Relaxed structures: Au2Al

In Au2Al, every Au atom was replaced by Cu, Zn or Ag. Each began in the structure of Au2Al, and the atoms and the lattice relaxed within its symmetry.

Au2Al (I4/mmm), relaxed in vdW-DF3-opt2 (Quantum ESPRESSO):
{"group": "I4/mmm", "cell": {"a": 3.346, "c": 8.848}, "sites": [["Al", "2a", 0, 0, 0], ["Au", "4e", 0, 0, 0.3438]]}

Cu2Al (I4/mmm), unstable to distortion according to a learned potential, relaxed in r2SCAN (our DFT code):
{"group": "I4/mmm", "cell": {"a": 3.016, "c": 8.117}, "sites": [["Al", "2a", 0, 0, 0], ["Cu", "4e", 0, 0, 0.3324]]}

Cu2Al (I4/mmm), unstable to distortion according to a learned potential, relaxed in vdW-DF3-opt2 (Quantum ESPRESSO):
{"group": "I4/mmm", "cell": {"a": 3.033, "c": 8.067}, "sites": [["Al", "2a", 0, 0, 0], ["Cu", "4e", 0, 0, 0.3329]]}

Cu2Al (I4/mmm), unstable to distortion according to a learned potential, relaxed in HSE06 (our DFT code):
{"group": "I4/mmm", "cell": {"a": 3.017, "c": 8.34}, "sites": [["Al", "2a", 0, 0, 0], ["Cu", "4e", 0, 0, 0.3331]]}

Cu2Al (I4/mmm), unstable to distortion according to a learned potential, relaxed in optB88-vdW (CP2K):
{"group": "I4/mmm", "cell": {"a": 3.083, "c": 8.177}, "sites": [["Al", "2a", 0, 0, 0], ["Cu", "4e", 0, 0, 0.3339]]}

Zn2Al (I4/mmm), unstable to distortion according to a learned potential, relaxed in r2SCAN (our DFT code):
{"group": "I4/mmm", "cell": {"a": 3.534, "c": 7.523}, "sites": [["Al", "2a", 0, 0, 0], ["Zn", "4e", 0, 0, 0.3342]]}

Zn2Al (I4/mmm), unstable to distortion according to a learned potential, relaxed in PBEsol (our DFT code):
{"group": "I4/mmm", "cell": {"a": 3.513, "c": 7.52}, "sites": [["Al", "2a", 0, 0, 0], ["Zn", "4e", 0, 0, 0.3341]]}

Zn2Al (I4/mmm), unstable to distortion according to a learned potential, relaxed in vdW-DF3-opt2 (Quantum ESPRESSO):
{"group": "I4/mmm", "cell": {"a": 3.553, "c": 7.505}, "sites": [["Al", "2a", 0, 0, 0], ["Zn", "4e", 0, 0, 0.3341]]}

Zn2Al (I4/mmm), unstable to distortion according to a learned potential, relaxed in HSE06 (our DFT code):
{"group": "I4/mmm", "cell": {"a": 3.586, "c": 7.624}, "sites": [["Al", "2a", 0, 0, 0], ["Zn", "4e", 0, 0, 0.3342]]}

Zn2Al (I4/mmm), unstable to distortion according to a learned potential, relaxed in optB88-vdW (CP2K):
{"group": "I4/mmm", "cell": {"a": 3.644, "c": 7.583}, "sites": [["Al", "2a", 0, 0, 0], ["Zn", "4e", 0, 0, 0.3337]]}

Ag2Al (I4/mmm), unstable to distortion according to a learned potential, relaxed in r2SCAN (our DFT code) (doubtful):
{"group": "I4/mmm", "cell": {"a": 3.288, "c": 9.073}, "sites": [["Ag", "4e", 0, 0, 0.341], ["Al", "2a", 0, 0, 0]]}

Ag2Al (I4/mmm), unstable to distortion according to a learned potential, relaxed in PBEsol (our DFT code):
{"group": "I4/mmm", "cell": {"a": 3.278, "c": 8.945}, "sites": [["Ag", "4e", 0, 0, 0.3408], ["Al", "2a", 0, 0, 0]]}

Ag2Al (I4/mmm), unstable to distortion according to a learned potential, relaxed in vdW-DF3-opt2 (Quantum ESPRESSO):
{"group": "I4/mmm", "cell": {"a": 3.306, "c": 9.035}, "sites": [["Ag", "4e", 0, 0, 0.341], ["Al", "2a", 0, 0, 0]]}

Ag2Al (I4/mmm), unstable to distortion according to a learned potential, relaxed in HSE06 (our DFT code):
{"group": "I4/mmm", "cell": {"a": 3.25, "c": 9.437}, "sites": [["Ag", "4e", 0, 0, 0.3424], ["Al", "2a", 0, 0, 0]]}

Cu2Al (I4/mmm), held on the lattice of Au2Al, relaxed in r2SCAN (our DFT code) (doubtful):
{"group": "I4/mmm", "cell": {"a": 3.337, "c": 8.824}, "sites": [["Al", "2a", 0, 0, 0], ["Cu", "4e", 0, 0, 0.3317]]}

Cu2Al (I4/mmm), held on the lattice of Au2Al, relaxed in PBEsol (our DFT code):
{"group": "I4/mmm", "cell": {"a": 3.323, "c": 8.764}, "sites": [["Al", "2a", 0, 0, 0], ["Cu", "4e", 0, 0, 0.331]]}

Cu2Al (I4/mmm), held on the lattice of Au2Al, relaxed in vdW-DF3-opt2 (Quantum ESPRESSO):
{"group": "I4/mmm", "cell": {"a": 3.346, "c": 8.848}, "sites": [["Al", "2a", 0, 0, 0], ["Cu", "4e", 0, 0, 0.3319]]}

Cu2Al (I4/mmm), held on the lattice of Au2Al, relaxed in HSE06 (our DFT code):
{"group": "I4/mmm", "cell": {"a": 3.316, "c": 8.931}, "sites": [["Al", "2a", 0, 0, 0], ["Cu", "4e", 0, 0, 0.3332]]}

Cu2Al (I4/mmm), held on the lattice of Au2Al, relaxed in optB88-vdW (CP2K):
{"group": "I4/mmm", "cell": {"a": 3.369, "c": 8.911}, "sites": [["Al", "2a", 0, 0, 0], ["Cu", "4e", 0, 0, 0.3334]]}
